Relaxed structures: HfTa5Mo6

One point defect at a time was put into HfTa5Mo6: Hf-on-Ta antisite (site 1 of 3); Ta vacancy (site 3 of 3); O interstitial. The perfect cell has 24 atoms. Its lattice was held, and the atoms relaxed.

A neutral Hf-on-Ta antisite (site 1 of 3) in HfTa5Mo6 (Immm), 24-atom cell, relaxed in r2SCAN:
{"group": "C2/m", "cell": {"a": 7.911, "b": 13.711, "c": 7.911, "beta": 109.51}, "sites": [["Hf", "2c", 0, 0, 0.5], ["Hf", "4i", 0.2492, 0, 0.2503], ["Mo", "4i", 0.123, 0.5, 0.3702], ["Mo", "4i", 0.1299, 0, 0.8771], ["Mo", "8j", 0.124, 0.3312, 0.8768], ["Mo", "8j", 0.1248, 0.1709, 0.3744], ["Ta", "2b", 0, 0.5, 0], ["Ta", "4g", 0, 0.167, 0], ["Ta", "4h", 0, 0.3334, 0.5], ["Ta", "8j", 0.2499, 0.333, 0.2499]]}

A neutral Hf-on-Ta antisite (site 1 of 3) in HfTa5Mo6 (Immm), 24-atom cell, relaxed in PBEsol:
{"group": "C2/m", "cell": {"a": 7.858, "b": 13.611, "c": 7.858, "beta": 109.47}, "sites": [["Hf", "2c", 0, 0, 0.5], ["Hf", "4i", 0.2494, 0, 0.2501], ["Mo", "4i", 0.1232, 0.5, 0.3708], ["Mo", "4i", 0.1293, 0, 0.8768], ["Mo", "8j", 0.1241, 0.3315, 0.8765], ["Mo", "8j", 0.1248, 0.1704, 0.3745], ["Ta", "2b", 0, 0.5, 0], ["Ta", "4g", 0, 0.1671, 0], ["Ta", "4h", 0, 0.3332, 0.5], ["Ta", "8j", 0.2498, 0.333, 0.2498]]}

A neutral Ta vacancy (site 3 of 3) in HfTa5Mo6 (Immm), 24-atom cell, relaxed in r2SCAN:
23
Lattice="4.5656 6.4609 0 4.5656 -6.4609 0 -2.2828 -3.2305 -6.8555" pbc="T T T"
Hf -2.276 -3.239 -6.854
Hf 2.276 -3.222 -6.854
Mo 0.012 -4.881 -6.847
Mo 4.546 -4.865 -6.831
Mo -0.012 -1.58 -6.847
Mo 4.585 -1.596 -6.831
Ta 2.283 0 -6.85
Ta 0 -3.23 -4.562
Ta 0.003 -0.018 -4.574
Ta 4.562 0.018 -4.574
Mo 2.345 -4.853 -4.532
Mo 2.338 -1.613 -4.527
Mo 6.786 -1.608 -4.532
Mo 2.228 1.613 -4.527
Mo 4.554 -4.784 -2.369
Mo 4.578 -1.677 -2.369
Ta 2.263 -3.224 -2.282
Mo -0.01 -1.612 -2.318
Ta 2.283 0 -2.294
Ta 6.848 0 -2.284
Mo 4.575 1.612 -2.318
Ta 2.302 3.224 -2.282
Ta 4.566 -3.23 -0.007

A neutral Ta vacancy (site 3 of 3) in HfTa5Mo6 (Immm), 24-atom cell, relaxed in PBEsol:
23
Lattice="4.5369 6.4162 0 4.5369 -6.4162 0 -2.2685 -3.2081 -6.8057" pbc="T T T"
Mo 0.01 -4.844 -6.796
Mo 4.52 -4.831 -6.789
Hf 2.269 -3.203 -6.801
Mo -0.01 -1.572 -6.796
Mo 4.554 -1.585 -6.789
Ta 2.268 0 -6.801
Hf 2.268 3.203 -6.801
Mo 2.318 -4.821 -4.503
Ta 0 -3.208 -4.527
Mo 2.316 -1.599 -4.499
Mo 6.755 -1.595 -4.503
Ta 0.004 -0.013 -4.541
Ta 4.533 0.013 -4.541
Mo 2.221 1.599 -4.499
Mo 4.526 -4.759 -2.342
Ta 2.256 -3.204 -2.267
Mo 4.548 -1.657 -2.342
Mo -0.008 -1.601 -2.298
Ta 2.268 0 -2.275
Ta 6.805 0 -2.269
Mo 4.545 1.601 -2.298
Ta 2.281 3.204 -2.267
Ta 4.537 -3.208 -0.007

A neutral O interstitial in HfTa5Mo6 (Immm), 24-atom cell, relaxed in r2SCAN:
25
Lattice="4.5656 6.4609 0 4.5656 -6.4609 0 -2.2828 -3.2305 -6.8555" pbc="T T T"
Ta 2.305 -6.461 -6.833
Mo 4.593 -5.187 -6.833
Mo 0.02 -4.833 -6.834
Hf 2.35 -3.236 -6.834
O 4.587 -3.231 -6.833
Hf 6.825 -3.225 -6.834
Mo 0.024 -1.628 -6.834
Mo 4.582 -1.274 -6.833
Ta 2.305 0 -6.834
Ta 0.022 -3.23 -4.564
Mo 2.314 -4.865 -4.532
Ta 4.588 -3.23 -4.53
Mo 2.316 -1.59 -4.523
Mo 6.861 -1.596 -4.532
Ta 0.013 -0.042 -4.499
Ta 4.597 0.042 -4.499
Mo 2.294 1.59 -4.523
Mo 4.579 -4.827 -2.28
Ta 2.314 -3.188 -2.312
Mo 0.012 -1.641 -2.289
Mo 4.597 -1.634 -2.279
Ta 6.87 0 -2.281
Mo 4.598 1.641 -2.289
Ta 2.296 3.188 -2.312
Ta 2.305 0 -2.247

A neutral O interstitial in HfTa5Mo6 (Immm), 24-atom cell, relaxed in PBEsol:
25
Lattice="4.5369 6.4162 0 4.5369 -6.4162 0 -2.2685 -3.2081 -6.8057" pbc="T T T"
Ta 2.29 -6.416 -6.784
Mo 4.564 -5.149 -6.784
Mo 0.019 -4.797 -6.784
Hf 2.332 -3.212 -6.784
O 4.558 -3.208 -6.783
Hf 6.785 -3.204 -6.784
Mo 0.025 -1.619 -6.784
Mo 4.554 -1.267 -6.783
Ta 2.29 0 -6.784
Mo 2.3 -4.829 -4.5
Ta 0.022 -3.208 -4.531
Ta 4.559 -3.208 -4.5
Mo 2.301 -1.578 -4.49
Mo 6.818 -1.587 -4.5
Ta 0.012 -0.042 -4.466
Ta 4.569 0.042 -4.466
Mo 2.28 1.578 -4.49
Mo 4.55 -4.795 -2.262
Ta 2.3 -3.166 -2.295
Mo 0.012 -1.63 -2.272
Mo 4.568 -1.621 -2.261
Ta 6.827 0 -2.261
Mo 4.569 1.63 -2.272
Ta 2.281 3.166 -2.296
Ta 2.29 0 -2.231
